Relaxed structures: YAlCl6

In YAlCl6, every Y atom was replaced by Sc or Lu. Each began in the structure of YAlCl6, and the atoms and the lattice relaxed within its symmetry.

YAlCl6 (C2), relaxed in rVV10 (our DFT code):
{"group": "C2", "cell": {"a": 6.449, "b": 11.184, "c": 6.165, "beta": 110.51}, "sites": [["Al", "2a", 0, 0.3318, 0], ["Cl", "4c", 0.2198, 0.3326, 0.767], ["Cl", "4c", 0.2244, 0.183, 0.2455], ["Cl", "4c", 0.2307, 0.4803, 0.2416], ["Y", "2a", 0, 0.0003, 0]]}

YAlCl6 (C2), relaxed in r2SCAN+D3(BJ) (our DFT code):
{"group": "C2", "cell": {"a": 6.418, "b": 11.127, "c": 6.221, "beta": 110.11}, "sites": [["Al", "2a", 0, 0.3318, 0], ["Cl", "4c", 0.2194, 0.3337, 0.7706], ["Cl", "4c", 0.2203, 0.1835, 0.2387], ["Cl", "4c", 0.2289, 0.4788, 0.2359], ["Y", "2a", 0, 0.9999, 0]]}

YAlCl6 (C2), relaxed in vdW-DF-cx (VASP):
{"group": "C2", "cell": {"a": 6.395, "b": 11.088, "c": 6.285, "beta": 109.84}, "sites": [["Al", "2a", 0, 0.3319, 0], ["Cl", "4c", 0.221, 0.3336, 0.7713], ["Cl", "4c", 0.2213, 0.1829, 0.2364], ["Cl", "4c", 0.2288, 0.4796, 0.2341], ["Y", "2a", 0, 0.9998, 0]]}

YAlCl6 (C2), relaxed in r2SCAN+D3(BJ)-ATM+SOC (our DFT code):
{"group": "C2", "cell": {"a": 6.426, "b": 11.139, "c": 6.25, "beta": 110.03}, "sites": [["Al", "2a", 0, 0.3318, 0], ["Cl", "4c", 0.2194, 0.3341, 0.7714], ["Cl", "4c", 0.2194, 0.1835, 0.2373], ["Cl", "4c", 0.2288, 0.4785, 0.2347], ["Y", "2a", 0, 0.9998, 0]]}

YAlCl6 (C2), relaxed in optB88-vdW (CP2K):
{"group": "C2", "cell": {"a": 6.394, "b": 11.106, "c": 6.14, "beta": 110.36}, "sites": [["Al", "2a", 0, 0.3318, 0], ["Cl", "4c", 0.2213, 0.3323, 0.7671], ["Cl", "4c", 0.2253, 0.1827, 0.2449], ["Cl", "4c", 0.2305, 0.4808, 0.2416], ["Y", "2a", 0, 0.0005, 0]]}

ScAlCl6 (C2), relaxed in rVV10 (our DFT code):
{"group": "C2", "cell": {"a": 6.207, "b": 10.739, "c": 6.156, "beta": 109.41}, "sites": [["Al", "2a", 0, 0.332, 0], ["Cl", "4c", 0.2211, 0.1747, 0.2397], ["Cl", "4c", 0.2321, 0.3379, 0.7667], ["Cl", "4c", 0.2412, 0.4836, 0.2366], ["Sc", "2a", 0, 0.9994, 0]]}

ScAlCl6 (C2), relaxed in r2SCAN+D3(BJ) (our DFT code):
{"group": "C2", "cell": {"a": 6.164, "b": 10.669, "c": 6.197, "beta": 109.07}, "sites": [["Al", "2a", 0, 0.332, 0], ["Cl", "4c", 0.2182, 0.1751, 0.2343], ["Cl", "4c", 0.2321, 0.3386, 0.7705], ["Cl", "4c", 0.2396, 0.4826, 0.232], ["Sc", "2a", 0, 0.9993, 0]]}

ScAlCl6 (C2), relaxed in vdW-DF-cx (VASP):
{"group": "C2", "cell": {"a": 6.153, "b": 10.654, "c": 6.251, "beta": 108.86}, "sites": [["Al", "2a", 0, 0.332, 0], ["Cl", "4c", 0.219, 0.1747, 0.2326], ["Cl", "4c", 0.2335, 0.3384, 0.7714], ["Cl", "4c", 0.2395, 0.4832, 0.2307], ["Sc", "2a", 0, 0.9992, 0]]}

ScAlCl6 (C2), relaxed in r2SCAN+D3(BJ)-ATM+SOC (our DFT code):
{"group": "C2", "cell": {"a": 6.172, "b": 10.683, "c": 6.226, "beta": 108.95}, "sites": [["Al", "2a", 0, 0.332, 0], ["Cl", "4c", 0.2172, 0.1751, 0.2329], ["Cl", "4c", 0.2323, 0.3389, 0.7715], ["Cl", "4c", 0.2393, 0.4823, 0.2308], ["Sc", "2a", 0, 0.9992, 0]]}

ScAlCl6 (C2), relaxed in optB88-vdW (CP2K):
{"group": "C2", "cell": {"a": 6.162, "b": 10.665, "c": 6.138, "beta": 109.29}, "sites": [["Al", "2a", 0, 0.332, 0], ["Cl", "4c", 0.2218, 0.1743, 0.239], ["Cl", "4c", 0.2331, 0.3377, 0.767], ["Cl", "4c", 0.2411, 0.4841, 0.2361], ["Sc", "2a", 0, 0.9994, 0]]}

LuAlCl6 (C2), relaxed in rVV10 (our DFT code):
{"group": "C2", "cell": {"a": 6.364, "b": 11.026, "c": 6.168, "beta": 110.03}, "sites": [["Al", "2a", 0, 0.3319, 0], ["Cl", "4c", 0.2235, 0.1802, 0.2435], ["Cl", "4c", 0.2238, 0.3343, 0.7662], ["Cl", "4c", 0.2339, 0.4815, 0.2401], ["Lu", "2a", 0, 0.9999, 0]]}

LuAlCl6 (C2), relaxed in r2SCAN+D3(BJ) (our DFT code):
{"group": "C2", "cell": {"a": 6.318, "b": 10.945, "c": 6.222, "beta": 109.62}, "sites": [["Al", "2a", 0, 0.3319, 0], ["Cl", "4c", 0.2197, 0.1804, 0.2369], ["Cl", "4c", 0.2241, 0.3355, 0.7701], ["Cl", "4c", 0.2328, 0.4803, 0.2345], ["Lu", "2a", 0, 0.9996, 0]]}

LuAlCl6 (C2), relaxed in vdW-DF-cx (VASP):
{"group": "C2", "cell": {"a": 6.304, "b": 10.924, "c": 6.282, "beta": 109.41}, "sites": [["Al", "2a", 0, 0.3319, 0], ["Cl", "4c", 0.2207, 0.18, 0.2351], ["Cl", "4c", 0.2254, 0.3352, 0.7709], ["Cl", "4c", 0.2325, 0.4809, 0.233], ["Lu", "2a", 0, 0.9995, 0]]}

LuAlCl6 (C2), relaxed in r2SCAN+D3(BJ)-ATM+SOC (our DFT code):
{"group": "C2", "cell": {"a": 6.323, "b": 10.953, "c": 6.252, "beta": 109.52}, "sites": [["Al", "2a", 0, 0.3319, 0], ["Cl", "4c", 0.2188, 0.1803, 0.2355], ["Cl", "4c", 0.2243, 0.3359, 0.771], ["Cl", "4c", 0.2327, 0.4801, 0.2333], ["Lu", "2a", 0, 0.9996, 0]]}

LuAlCl6 (C2), relaxed in optB88-vdW (CP2K):
{"group": "C2", "cell": {"a": 6.339, "b": 10.919, "c": 6.174, "beta": 109.99}, "sites": [["Al", "2a", 0, 0.3322, 0], ["Cl", "4c", 0.2231, 0.3343, 0.7657], ["Cl", "4c", 0.2233, 0.1799, 0.2411], ["Cl", "4c", 0.2338, 0.4826, 0.238], ["Lu", "2a", 0, 0.9981, 0]]}

ScAlCl6 (C2), held on the lattice of YAlCl6, relaxed in HSE06+D3 (VASP):
{"group": "C2", "cell": {"a": 6.442, "b": 11.159, "c": 6.405, "beta": 109.74}, "sites": [["Al", "2a", 0, 0.3319, 0], ["Cl", "4c", 0.2008, 0.1756, 0.2241], ["Cl", "4c", 0.2255, 0.3461, 0.7804], ["Cl", "4c", 0.2448, 0.4746, 0.2219], ["Sc", "2a", 0, 0.9993, 0]]}

ScAlCl6 (C2), held on the lattice of YAlCl6, relaxed in rVV10 (our DFT code):
{"group": "C2", "cell": {"a": 6.449, "b": 11.184, "c": 6.165, "beta": 110.51}, "sites": [["Al", "2a", 0, 0.3318, 0], ["Cl", "4c", 0.2085, 0.1748, 0.2383], ["Cl", "4c", 0.226, 0.344, 0.7696], ["Cl", "4c", 0.2474, 0.4774, 0.2345], ["Sc", "2a", 0, 0.9996, 0]]}

ScAlCl6 (C2), held on the lattice of YAlCl6, relaxed in r2SCAN+D3(BJ) (our DFT code):
{"group": "C2", "cell": {"a": 6.418, "b": 11.128, "c": 6.222, "beta": 110.12}, "sites": [["Al", "2a", 0, 0.3318, 0], ["Cl", "4c", 0.205, 0.1754, 0.2319], ["Cl", "4c", 0.2258, 0.3449, 0.7739], ["Cl", "4c", 0.2457, 0.476, 0.2293], ["Sc", "2a", 0, 0.9994, 0]]}

ScAlCl6 (C2), held on the lattice of YAlCl6, relaxed in vdW-DF-cx (VASP):
{"group": "C2", "cell": {"a": 6.395, "b": 11.089, "c": 6.284, "beta": 109.84}, "sites": [["Al", "2a", 0, 0.3319, 0], ["Cl", "4c", 0.2063, 0.1749, 0.2299], ["Cl", "4c", 0.2277, 0.3444, 0.7751], ["Cl", "4c", 0.2451, 0.477, 0.2274], ["Sc", "2a", 0, 0.9994, 0]]}

ScAlCl6 (C2), held on the lattice of YAlCl6, relaxed in r2SCAN+D3(BJ)-ATM+SOC (our DFT code):
{"group": "C2", "cell": {"a": 6.426, "b": 11.139, "c": 6.251, "beta": 110.03}, "sites": [["Al", "2a", 0, 0.3318, 0], ["Cl", "4c", 0.2042, 0.1754, 0.2306], ["Cl", "4c", 0.2258, 0.3451, 0.7747], ["Cl", "4c", 0.2456, 0.4758, 0.2282], ["Sc", "2a", 0, 0.9994, 0]]}

ScAlCl6 (C2), held on the lattice of YAlCl6, relaxed in optB88-vdW (CP2K):
{"group": "C2", "cell": {"a": 6.394, "b": 11.106, "c": 6.139, "beta": 110.36}, "sites": [["Al", "2a", 0, 0.3317, 0], ["Cl", "4c", 0.2099, 0.1746, 0.2379], ["Cl", "4c", 0.2275, 0.3435, 0.7698], ["Cl", "4c", 0.2469, 0.4781, 0.2343], ["Sc", "2a", 0, 0.9998, 0]]}
